Relaxed structures: HfTiGe2O8

In HfTiGe2O8, one O atom in 32 (next to 2 Ge and 1 Ti) was replaced by N or S. All runs used one cell of 48 atoms, in which the atoms and the lattice relaxed.

HfTiGe2O8 (Pmmm), relaxed in HSE06:
{"group": "Pmmm", "cell": {"a": 2.969, "b": 6.442, "c": 6.525}, "sites": [["Ge", "1b", 0.5, 0, 0], ["Ge", "1h", 0.5, 0.5, 0.5], ["Hf", "1c", 0, 0, 0.5], ["O", "2o", 0.5, 0.3022, 0], ["O", "2p", 0.5, 0.2122, 0.5], ["O", "2q", 0, 0, 0.1821], ["O", "2r", 0, 0.5, 0.3093], ["Ti", "1e", 0, 0.5, 0]]}

HfTiGe2O8 (Pmmm), relaxed in r2SCAN+D3(BJ):
{"group": "Pmmm", "cell": {"a": 2.967, "b": 6.437, "c": 6.518}, "sites": [["Ge", "1b", 0.5, 0, 0], ["Ge", "1h", 0.5, 0.5, 0.5], ["Hf", "1c", 0, 0, 0.5], ["O", "2o", 0.5, 0.3007, 0], ["O", "2p", 0.5, 0.2125, 0.5], ["O", "2q", 0, 0, 0.1829], ["O", "2r", 0, 0.5, 0.309], ["Ti", "1e", 0, 0.5, 0]]}

N substituting for O (next to 2 Ge and 1 Ti) in HfTiGe2O8 (Pmmm), 1 in 32, spin-polarized, relaxed in HSE06:
{"group": "Fmm2", "cell": {"a": 11.886, "b": 12.899, "c": 13.096}, "sites": [["Ge", "8d", 0.125, 0, 0.5026], ["Ge", "8d", 0.1266, 0, 0.9987], ["Ge", "16e", 0.1251, 0.25, 0.7496], ["Hf", "8b", 0.25, 0.25, 0.4995], ["Hf", "8c", 0, 0.2488, 0.4993], ["N", "4a", 0, 0, 0.0946], ["O", "4a", 0, 0, 0.4068], ["O", "4a", 0, 0, 0.5953], ["O", "4a", 0, 0, 0.9], ["O", "8b", 0.25, 0.25, 0.1585], ["O", "8b", 0.25, 0.25, 0.3407], ["O", "8c", 0, 0.2497, 0.1585], ["O", "8c", 0, 0.25, 0.3406], ["O", "8d", 0.2484, 0, 0.596], ["O", "8d", 0.2499, 0, 0.4055], ["O", "16e", 0.1243, 0.1446, 0.9992], ["O", "16e", 0.1248, 0.0989, 0.2505], ["O", "16e", 0.1254, 0.1437, 0.4999], ["O", "16e", 0.1257, 0.099, 0.7497], ["Ti", "4a", 0, 0, 0.2576], ["Ti", "4a", 0, 0, 0.7529], ["Ti", "8d", 0.2496, 0, 0.7488]]}

N substituting for O (next to 2 Ge and 1 Ti) in HfTiGe2O8 (Pmmm), 1 in 32, spin-polarized, relaxed in PBEsol:
{"group": "Fmm2", "cell": {"a": 11.891, "b": 12.961, "c": 13.119}, "sites": [["Ge", "8d", 0.1249, 0, 0.5023], ["Ge", "8d", 0.1261, 0, 0.9992], ["Ge", "16e", 0.125, 0.25, 0.7496], ["Hf", "8b", 0.25, 0.25, 0.4997], ["Hf", "8c", 0, 0.2488, 0.4994], ["N", "4a", 0, 0, 0.0956], ["O", "4a", 0, 0, 0.4066], ["O", "4a", 0, 0, 0.5962], ["O", "4a", 0, 0, 0.9], ["O", "8b", 0.25, 0.25, 0.1579], ["O", "8b", 0.25, 0.25, 0.3414], ["O", "8c", 0, 0.2499, 0.3413], ["O", "8c", 0, 0.25, 0.1578], ["O", "8d", 0.2484, 0, 0.5963], ["O", "8d", 0.2499, 0, 0.4049], ["O", "16e", 0.1243, 0.1451, 0.9992], ["O", "16e", 0.1247, 0.0988, 0.2502], ["O", "16e", 0.1255, 0.1442, 0.4999], ["O", "16e", 0.1256, 0.099, 0.7497], ["Ti", "4a", 0, 0, 0.2561], ["Ti", "4a", 0, 0, 0.7522], ["Ti", "8d", 0.2493, 0, 0.7492]]}

N substituting for O (next to 2 Ge and 1 Ti) in HfTiGe2O8 (Pmmm), 1 in 32, spin-polarized, relaxed in r2SCAN:
{"group": "Fmm2", "cell": {"a": 11.899, "b": 12.922, "c": 13.113}, "sites": [["Ge", "8d", 0.125, 0, 0.5025], ["Ge", "8d", 0.1264, 0, 0.9989], ["Ge", "16e", 0.1251, 0.25, 0.7496], ["Hf", "8b", 0.25, 0.25, 0.4996], ["Hf", "8c", 0, 0.2488, 0.4993], ["N", "4a", 0, 0, 0.0949], ["O", "4a", 0, 0, 0.407], ["O", "4a", 0, 0, 0.5956], ["O", "4a", 0, 0, 0.9002], ["O", "8b", 0.25, 0.25, 0.1582], ["O", "8b", 0.25, 0.25, 0.341], ["O", "8c", 0, 0.2497, 0.1581], ["O", "8c", 0, 0.25, 0.3409], ["O", "8d", 0.2484, 0, 0.5959], ["O", "8d", 0.2499, 0, 0.4053], ["O", "16e", 0.1244, 0.1446, 0.9991], ["O", "16e", 0.1247, 0.0995, 0.2505], ["O", "16e", 0.1254, 0.1437, 0.4999], ["O", "16e", 0.1256, 0.0996, 0.7496], ["Ti", "4a", 0, 0, 0.2571], ["Ti", "4a", 0, 0, 0.7525], ["Ti", "8d", 0.2495, 0, 0.7492]]}

N substituting for O (next to 2 Ge and 1 Ti) in HfTiGe2O8 (Pmmm), 1 in 32, spin-polarized, relaxed in r2SCAN+D3(BJ):
{"group": "Fmm2", "cell": {"a": 11.88, "b": 12.89, "c": 13.077}, "sites": [["Ge", "8d", 0.125, 0, 0.5025], ["Ge", "8d", 0.1263, 0, 0.9989], ["Ge", "16e", 0.1251, 0.25, 0.7496], ["Hf", "8b", 0.25, 0.25, 0.4996], ["Hf", "8c", 0, 0.2488, 0.4993], ["N", "4a", 0, 0, 0.0951], ["O", "4a", 0, 0, 0.407], ["O", "4a", 0, 0, 0.5958], ["O", "4a", 0, 0, 0.9002], ["O", "8b", 0.25, 0.25, 0.1581], ["O", "8b", 0.25, 0.25, 0.3411], ["O", "8c", 0, 0.2498, 0.1581], ["O", "8c", 0, 0.25, 0.341], ["O", "8d", 0.2485, 0, 0.596], ["O", "8d", 0.2499, 0, 0.4052], ["O", "16e", 0.1244, 0.1445, 0.9992], ["O", "16e", 0.1247, 0.0996, 0.2505], ["O", "16e", 0.1254, 0.1436, 0.4999], ["O", "16e", 0.1256, 0.0998, 0.7496], ["Ti", "4a", 0, 0, 0.2571], ["Ti", "4a", 0, 0, 0.7522], ["Ti", "8d", 0.2496, 0, 0.7491]]}

S substituting for O (next to 2 Ge and 1 Ti) in HfTiGe2O8 (Pmmm), 1 in 32, relaxed in HSE06:
48
Lattice="-5.9917 0.0014 -6.4111 5.9917 0.0014 -6.4111 5.9917 -6.6291 0.0014" pbc="T T T"
Hf 2.99 -3.302 -12.68
O -1.451 -0.032 -10.886
O 1.442 -0.032 -10.886
O 2.956 -4.58 -9.667
O 2.915 -2.05 -9.74
Ti -0.004 -0.32 -9.731
Ti 3.006 -6.54 -9.555
Ge 1.486 -3.408 -9.635
Ge 4.395 -3.105 -9.617
O -0.004 -2.171 -9.571
S 5.987 -4.611 -9.209
O -1.559 -0.08 -8.346
O 1.55 -0.08 -8.346
O -1.573 -3.329 -7.773
O 1.564 -3.329 -7.773
O 4.312 -3.054 -7.741
Hf 5.987 -3.374 -6.654
Hf -0.004 -3.325 -6.523
O 5.987 -5.452 -6.402
O -0.004 -5.43 -6.438
O 2.997 -5.414 -6.386
O 8.978 -5.414 -6.386
O -0.004 -1.216 -6.44
O 5.987 -1.216 -6.444
Ge -4.499 -0.018 -6.427
Ge -1.507 -0.02 -6.395
Ge 1.498 -0.02 -6.395
Ge 4.49 -0.018 -6.427
Hf 2.993 -3.303 -6.269
O -2.988 -1.191 -6.329
O 2.979 -1.191 -6.329
O 4.608 -3.369 -5.087
O 7.367 -3.369 -5.087
O -1.411 -3.256 -5.048
O 1.402 -3.256 -5.048
O 4.514 -6.621 -4.46
O 7.461 -6.621 -4.46
Ti 5.987 -6.625 -3.268
O 3.027 -4.581 -3.256
O 3.068 -2.052 -3.329
Ge 4.497 -3.409 -3.224
Ge 1.588 -3.106 -3.206
O -0.004 -1.925 -3.16
Ti 2.977 -6.541 -3.144
O 5.987 -4.614 -3.14
O -1.564 -0.003 -1.936
O 1.555 -0.003 -1.936
O 1.67 -3.055 -1.33

S substituting for O (next to 2 Ge and 1 Ti) in HfTiGe2O8 (Pmmm), 1 in 32, relaxed in PBEsol:
48
Lattice="-6.0002 0 -6.4283 6.0002 0 -6.4283 6.0002 -6.6336 0.0001" pbc="T T T"
Hf 2.993 -3.308 -12.693
O -1.446 -0.023 -10.915
O 1.437 -0.023 -10.915
O 2.918 -2.039 -9.787
O 2.968 -4.584 -9.706
Ge 1.487 -3.413 -9.662
Ti -0.004 -0.314 -9.749
Ti 3.008 -6.565 -9.594
Ge 4.398 -3.122 -9.645
O -0.004 -2.172 -9.589
S 5.996 -4.624 -9.192
O -1.561 -0.081 -8.37
O 1.552 -0.081 -8.37
O -1.592 -3.329 -7.788
O 1.583 -3.329 -7.788
O 4.301 -3.05 -7.756
Hf 5.996 -3.372 -6.694
Hf -0.004 -3.326 -6.562
O -0.004 -5.426 -6.469
O -0.004 -1.226 -6.46
O 5.996 -1.23 -6.465
O 3.001 -5.408 -6.403
O 5.996 -5.445 -6.415
O 8.99 -5.408 -6.403
Ge -4.505 -0.018 -6.445
Ge -1.509 -0.019 -6.414
Ge 1.5 -0.019 -6.414
Ge 4.497 -0.018 -6.445
Hf 2.998 -3.308 -6.265
O -2.991 -1.201 -6.336
O 2.982 -1.201 -6.336
O 4.63 -3.374 -5.109
O 7.361 -3.374 -5.109
O -1.393 -3.268 -5.07
O 1.384 -3.268 -5.07
O 4.522 -6.624 -4.471
O 7.47 -6.624 -4.471
O 3.074 -2.039 -3.358
O 3.023 -4.584 -3.278
Ti -0.004 -0.001 -3.271
Ti 2.984 -6.565 -3.166
Ge 4.504 -3.413 -3.233
Ge 1.593 -3.122 -3.217
O -0.004 -1.928 -3.159
O 5.996 -4.627 -3.133
O -1.572 -0.007 -1.943
O 1.564 -0.007 -1.943
O 1.69 -3.05 -1.327

S substituting for O (next to 2 Ge and 1 Ti) in HfTiGe2O8 (Pmmm), 1 in 32, relaxed in r2SCAN:
48
Lattice="-6.0012 0.0005 -6.42 6.0012 0.0005 -6.42 6.0012 -6.6353 0.0005" pbc="T T T"
Hf 2.994 -3.308 -12.695
O -1.454 -0.032 -10.909
O 1.446 -0.032 -10.909
O 2.92 -2.046 -9.757
O 2.964 -4.579 -9.683
Ti -0.004 -0.318 -9.741
Ti 3.009 -6.562 -9.575
Ti 8.984 -6.562 -9.575
Ge 1.487 -3.412 -9.648
Ge 4.398 -3.117 -9.632
O -0.004 -2.176 -9.582
S 5.997 -4.621 -9.221
O -1.56 -0.087 -8.35
O 1.551 -0.087 -8.35
O -1.577 -3.331 -7.784
O 1.568 -3.331 -7.784
O 4.315 -3.054 -7.753
Hf 5.997 -3.374 -6.668
Hf -0.004 -3.326 -6.535
O 5.997 -1.224 -6.454
O 5.997 -5.451 -6.409
O -0.004 -5.431 -6.449
O 3.002 -5.414 -6.396
O 8.991 -5.414 -6.396
O -0.004 -1.222 -6.447
Ge -4.506 -0.018 -6.435
Ge -1.509 -0.02 -6.405
Ge 1.5 -0.02 -6.405
Ge 4.497 -0.018 -6.435
Hf 2.998 -3.308 -6.275
O -2.992 -1.197 -6.336
O 2.983 -1.197 -6.336
O 4.618 -3.37 -5.094
O 7.376 -3.37 -5.094
O -1.411 -3.258 -5.056
O 1.402 -3.258 -5.056
O 4.518 -6.626 -4.473
O 7.475 -6.626 -4.473
O 3.029 -4.58 -3.263
O 3.073 -2.046 -3.337
Ti -0.004 0.001 -3.27
Ge 4.506 -3.413 -3.228
Ge 1.595 -3.118 -3.212
O -0.004 -1.93 -3.163
O 5.997 -4.621 -3.142
O -1.566 -0.004 -1.932
O 1.557 -0.004 -1.932
O 1.677 -3.054 -1.333

S substituting for O (next to 2 Ge and 1 Ti) in HfTiGe2O8 (Pmmm), 1 in 32, relaxed in r2SCAN+D3(BJ):
48
Lattice="-5.9914 0.0007 -6.3988 5.9914 0.0007 -6.3988 5.9914 -6.6162 0.0007" pbc="T T T"
Hf 2.989 -3.298 -12.644
O -1.451 -0.027 -10.873
O 1.443 -0.027 -10.873
O 2.962 -4.565 -9.657
O 2.914 -2.036 -9.734
Ti -0.004 -0.316 -9.699
Ti 3.005 -6.547 -9.551
Ge 1.485 -3.403 -9.617
Ge 4.39 -3.109 -9.6
O -0.004 -2.17 -9.546
S 5.987 -4.608 -9.185
O -1.556 -0.09 -8.322
O 1.547 -0.09 -8.322
O -1.582 -3.32 -7.76
O 1.573 -3.32 -7.76
O 4.302 -3.04 -7.729
Hf 5.987 -3.364 -6.656
Hf -0.004 -3.317 -6.523
O -0.004 -5.414 -6.43
O 2.998 -5.397 -6.376
O 5.987 -5.435 -6.385
O 8.976 -5.397 -6.376
O -0.004 -1.219 -6.425
O 5.987 -1.222 -6.431
Ge -4.498 -0.018 -6.413
Ge -1.506 -0.02 -6.384
Ge 1.497 -0.02 -6.384
Ge 4.49 -0.018 -6.413
O -2.987 -1.194 -6.312
O 2.978 -1.194 -6.312
Hf 2.994 -3.299 -6.245
O 4.617 -3.362 -5.077
O 7.357 -3.362 -5.077
O -1.402 -3.25 -5.039
O 1.393 -3.25 -5.039
O 4.511 -6.606 -4.458
O 7.463 -6.606 -4.458
O 3.021 -4.565 -3.258
O 3.069 -2.037 -3.335
Ti 2.978 -6.548 -3.153
Ge 4.498 -3.404 -3.218
Ge 1.593 -3.11 -3.201
Ti -0.004 0.001 -3.249
O 5.987 -4.61 -3.124
O -0.004 -1.925 -3.148
O -1.563 -0.005 -1.924
O 1.555 -0.005 -1.924
O 1.681 -3.04 -1.33
